Relaxed structures: Ga4B2As3Sb3

The amount of Sn in Ga4B2As3Sb3 was varied, by putting it in place of one Ga atom (site 2 of 4) in cells of 36 and 12 atoms. In each cell the atoms and the lattice relaxed.

Ga4B2As3Sb3 (P3m1), relaxed in PBEsol (GPAW):
{"group": "P3m1", "cell": {"a": 3.97, "c": 19.774}, "sites": [["As", "1a", 0, 0, 0.1096], ["As", "1c", "2/3", "1/3", 0.465], ["As", "1c", "2/3", "1/3", 0.9749], ["B", "1a", 0, 0, 0.0052], ["B", "1a", 0, 0, 0.495], ["Ga", "1b", "1/3", "2/3", 0.1532], ["Ga", "1b", "1/3", "2/3", 0.6643], ["Ga", "1c", "2/3", "1/3", 0.3412], ["Ga", "1c", "2/3", "1/3", 0.8512], ["Sb", "1a", 0, 0, 0.6091], ["Sb", "1b", "1/3", "2/3", 0.2857], ["Sb", "1b", "1/3", "2/3", 0.7957]]}

Ga4B2As3Sb3 (P3m1), relaxed in SG4 (VASP):
{"group": "P3m1", "cell": {"a": 3.94, "c": 19.787}, "sites": [["As", "1a", 0, 0, 0.1093], ["As", "1c", "2/3", "1/3", 0.4648], ["As", "1c", "2/3", "1/3", 0.9755], ["B", "1a", 0, 0, 0.0051], ["B", "1a", 0, 0, 0.4939], ["Ga", "1b", "1/3", "2/3", 0.1526], ["Ga", "1b", "1/3", "2/3", 0.6648], ["Ga", "1c", "2/3", "1/3", 0.3421], ["Ga", "1c", "2/3", "1/3", 0.8529], ["Sb", "1a", 0, 0, 0.6082], ["Sb", "1b", "1/3", "2/3", 0.285], ["Sb", "1b", "1/3", "2/3", 0.7958]]}

Sn substituting for Ga (site 2 of 4) in Ga4B2As3Sb3 (P3m1), 8.33% Sn, relaxed in r2SCAN (VASP):
{"group": "P31m", "cell": {"a": 6.977, "c": 19.803}, "sites": [["As", "1a", 0, 0, 0.4725], ["As", "1a", 0, 0, 0.9725], ["As", "2b", "1/3", "2/3", 0.4678], ["As", "2b", "1/3", "2/3", 0.9727], ["As", "3c", 0, 0.3329, 0.1081], ["B", "3c", 0, 0.332, 0.0034], ["B", "3c", 0, 0.3391, 0.497], ["Ga", "1a", 0, 0, 0.8496], ["Ga", "2b", "1/3", "2/3", 0.3449], ["Ga", "2b", "1/3", "2/3", 0.8497], ["Ga", "3c", 0, 0.6661, 0.1489], ["Ga", "3c", 0, 0.6677, 0.6649], ["Sb", "3c", 0, 0.3347, 0.6121], ["Sb", "3c", 0, 0.6463, 0.2831], ["Sb", "3c", 0, 0.6667, 0.7971], ["Sn", "1a", 0, 0, 0.3411]]}

Sn substituting for Ga (site 2 of 4) in Ga4B2As3Sb3 (P3m1), 8.33% Sn, relaxed in PBEsol (GPAW):
{"group": "P31m", "cell": {"a": 6.907, "c": 19.879}, "sites": [["As", "1a", 0, 0, 0.4736], ["As", "1a", 0, 0, 0.9745], ["As", "2b", "1/3", "2/3", 0.4682], ["As", "2b", "1/3", "2/3", 0.9742], ["As", "3c", 0, 0.3335, 0.1071], ["B", "3c", 0, 0.3326, 0.0032], ["B", "3c", 0, 0.3468, 0.4968], ["Ga", "1a", 0, 0, 0.8516], ["Ga", "2b", "1/3", "2/3", 0.345], ["Ga", "2b", "1/3", "2/3", 0.8511], ["Ga", "3c", 0, 0.6667, 0.1493], ["Ga", "3c", 0, 0.6681, 0.6653], ["Sb", "3c", 0, 0.3354, 0.61], ["Sb", "3c", 0, 0.6475, 0.2823], ["Sb", "3c", 0, 0.6674, 0.7963], ["Sn", "1a", 0, 0, 0.3424]]}

Sn substituting for Ga (site 2 of 4) in Ga4B2As3Sb3 (P3m1), 8.33% Sn, relaxed in SG4 (VASP):
{"group": "P31m", "cell": {"a": 6.866, "c": 19.852}, "sites": [["As", "1a", 0, 0, 0.4729], ["As", "1a", 0, 0, 0.9746], ["As", "2b", "1/3", "2/3", 0.468], ["As", "2b", "1/3", "2/3", 0.9747], ["As", "3c", 0, 0.3333, 0.107], ["B", "3c", 0, 0.3321, 0.003], ["B", "3c", 0, 0.3423, 0.4964], ["Ga", "1a", 0, 0, 0.8526], ["Ga", "2b", "1/3", "2/3", 0.3455], ["Ga", "2b", "1/3", "2/3", 0.8524], ["Ga", "3c", 0, 0.6666, 0.1485], ["Ga", "3c", 0, 0.6679, 0.6661], ["Sb", "3c", 0, 0.335, 0.6101], ["Sb", "3c", 0, 0.6446, 0.2813], ["Sb", "3c", 0, 0.667, 0.7967], ["Sn", "1a", 0, 0, 0.3414]]}

Sn substituting for Ga (site 2 of 4) in Ga4B2As3Sb3 (P3m1), 25% Sn, relaxed in r2SCAN (VASP):
12
Lattice="3.9269 0 0 -1.9634 3.4008 0 0 0 21.3463" pbc="T T T"
As 0 0 1.996
Ga 0 2.267 2.862
Sb 0 2.267 5.507
Sn 1.963 1.134 7.237
As 1.963 1.134 10.445
B 0 0 11.047
Sb 0 0 13.312
Ga 0 2.267 14.474
Sb 0 2.267 17.069
Ga 1.963 1.134 18.216
As 1.963 1.134 20.647
B 0 0 21.274

Sn substituting for Ga (site 2 of 4) in Ga4B2As3Sb3 (P3m1), 25% Sn, relaxed in PBEsol (GPAW):
12
Lattice="3.8854 0 0 -1.9427 3.3649 0 0 0 21.2775" pbc="T T T"
As 0 0 2.011
Ga 0 2.243 2.923
Sb 0 2.243 5.565
Sn 1.943 1.122 7.318
As 1.943 1.122 10.341
B 0 0 10.926
Sb 0 0 13.167
Ga 0 2.243 14.377
Sb 0 2.243 16.972
Ga 1.943 1.122 18.177
As 1.943 1.122 20.623
B 0 0 21.225

Sn substituting for Ga (site 2 of 4) in Ga4B2As3Sb3 (P3m1), 25% Sn, relaxed in SG4 (VASP):
12
Lattice="3.8583 0 0 -1.9292 3.3414 0 0 0 21.2581" pbc="T T T"
As 0 0 2.007
Ga 0 2.228 2.911
Sb 0 2.228 5.548
Sn 1.929 1.114 7.331
As 1.929 1.114 10.324
B 0 0 10.899
Sb 0 0 13.146
Ga 0 2.228 14.374
Sb 0 2.228 16.958
Ga 1.929 1.114 18.181
As 1.929 1.114 20.608
B 0 0 21.205
